Magnetic moments of LaCr4Fe5Ge4 (I4/mcm)

The starting structure is that of LaFe9Si4 (I4/mcm), with the Fe on one of its sites replaced by Cr, and Si replaced by Ge.

Method
VASP relaxed the atoms and the lattice in PBE, with PBE PAW potentials (Cr_pv, Fe_pv, Ge_d, La), a 520 eV cutoff, Gaussian smearing of 0.1 eV and 5×5×5 k-points along the computed cell's own vectors. The spins are collinear and spin–orbit coupling is left out, so no moment has an orbital part. An atom's moment is the part within a sphere round it, so the atoms' moments needn't add up to the cell's. In a test, such moments on V to Ni lay typically 0.2 to 0.4 μB from measured ordered moments.

Computing times, on virtual CPUs of a shared Intel Xeon server
Method | k-points | Work | Runs | Total CPU time
PBE (VASP) | 5×5×5 | 1 cell of 28 atoms, relaxed | 3 | 19 h
A total includes any relaxation, mostly from another method's geometry, and further runs for band edges, spin states, other properties or references, whose cells and meshes can differ.

The PBE formation energy is against the pure elements, each relaxed by the same method, and has no fitted corrections. In a test on known compounds, such values lay typically 0.05 eV per atom from measured enthalpies, and over 0.18 in one case of ten. It doesn't show whether the crystal is stable against other compounds.

Structure
The crystal is tetragonal (I4/mcm). Its 28-atom cell in extended XYZ format, in Å:
28
Lattice="-4.077 4.077 5.9557 4.077 -4.077 5.9557 4.077 4.077 -5.9557" pbc="T T T"
Cr 4.951 0.874 3.863
Cr 0.874 3.203 3.863
Cr 4.951 -0.874 2.093
Cr -0.874 3.203 2.093
Cr 0.874 4.951 2.093
Cr -0.874 4.951 3.863
Cr 3.203 -0.874 3.863
Cr 3.203 0.874 2.093
Fe 0.502 1.644 5.956
Fe 0 4.077 0
Fe 3.575 -2.433 5.956
Fe 3.575 2.433 0
Fe 2.433 3.575 5.956
Fe 1.644 0.502 0
Fe 0.502 6.51 0
Fe 2.433 4.579 0
Fe 4.077 0 0
Fe 1.644 -0.502 5.956
Ge 1.505 2.572 1.472
Ge 1.505 2.572 -1.472
Ge 5.582 1.505 -1.472
Ge -1.505 2.572 4.483
Ge 2.572 1.505 7.428
Ge 5.582 1.505 1.472
Ge 2.572 1.505 4.483
Ge -1.505 2.572 7.428
La 0 0 2.978
La 0 0 8.934

Spin moments in μB, in the same order of atoms:
PBE: −0.61 −0.61 −0.61 −0.61 −0.61 −0.61 −0.61 −0.61 1.87 1.43 1.87 1.87 1.87 1.87 1.87 1.87 1.43 1.87 −0.03 −0.03 −0.03 −0.03 −0.03 −0.03 −0.03 −0.03 −0.05 −0.05

Results
Property | Method and value
Net spin moment of the 28-atom cell | PBE gives 12.06 μB
Formation energy | PBE gives −0.106 eV/atom
Volume | PBE gives 14.14 Å³ per atom

In PBE the state given has antiparallel spins that don't cancel, and no gap or one of under 0.1 eV. Its spins started with sizes of 3 μB on Cr and 3 μB on Fe. The crystal was relaxed from a start with parallel spins. No other order was tried, so the true one is left open. The relaxation kept the symmetry of the atoms and their starting spins. Any distortions of under 0.02 Å were then averaged out.